Relaxed structures: In2GaSb3

In In2GaSb3, every Ga atom was replaced by B or Al. Each began in the structure of In2GaSb3, and the atoms and the lattice relaxed within its symmetry.

In2BSb3 (I-4m2), relaxed in PBEsol (VASP):
{"group": "I-4m2", "cell": {"a": 4.239, "c": 18.962}, "sites": [["B", "2b", 0, 0, 0.5], ["In", "4e", 0, 0, 0.1568], ["Sb", "2c", 0, 0.5, 0.25], ["Sb", "4f", 0, 0.5, 0.5621]]}
